Tetragonal Fe7IrMnNi5 from first principles

This crystal was built from Fe7CoPdNi5 (P4mm; itself made from NiFe by substitution) by replacing Pd by Mn, then replacing Co by Ir.

How was it computed?
Structure relaxed by PBEsol in the program VASP. Also run on that structure: r2SCAN (VASP). Relaxed separately: the machine-learned potential MACE-MPA-0.

Computing times, on virtual CPUs of a shared Intel Xeon server
Method | k-points | One run
PBEsol (VASP) | 12×12×1 | 3.4 min on 16 CPUs
r2SCAN (VASP) | 12×12×1 | 46 min on 8 CPUs
MACE-MPA-0 | n/a | under 1 s on 1 CPU
One run is the wall time to compute the 14-atom cell from scratch, at fixed geometry with those k-points, plus any analysis of its bands, orbitals and charges, which differs between methods.

The formation energy's elemental references include antiferromagnetic fcc Mn. The density of states is a broadened average over interpolated bands, and can be 20% or more from the value at the Fermi level itself. The spins were started parallel, and another order may lie lower.

Where are the atoms?
The crystal is tetragonal (P4mm). Its primitive cell in extended XYZ format, in Å:
14
Lattice="-2.5075 0 0 0 -2.5075 0 0 0 24.5244" pbc="T T T"
Fe 0 0 24.365
Fe 0 0 3.605
Fe 0 0 7.074
Fe 0 0 10.55
Fe 0 0 14.028
Fe 0 0 17.502
Fe 0 0 20.973
Ir -1.254 -1.254 1.69
Ni -1.254 -1.254 5.327
Ni -1.254 -1.254 8.812
Ni -1.254 -1.254 12.288
Ni -1.254 -1.254 15.766
Ni -1.254 -1.254 19.251
Mn -1.254 -1.254 22.703

What is known of its stability?
At 0 K, MACE-MPA-0 finds no imaginary vibration at the zone centre.

What does the calculation predict?
Property | Method and value
Formation energy (eV/atom) | MACE-MPA-0 gives −0.010
Spin moment per atom (μB) | r2SCAN gives 1.83
Volume per atom (Å³) | MACE-MPA-0 gives 11.67
Bulk modulus (GPa) | MACE-MPA-0 gives 180
Density of states within 0.4 eV of E_F (states/eV per atom) | r2SCAN gives 0.64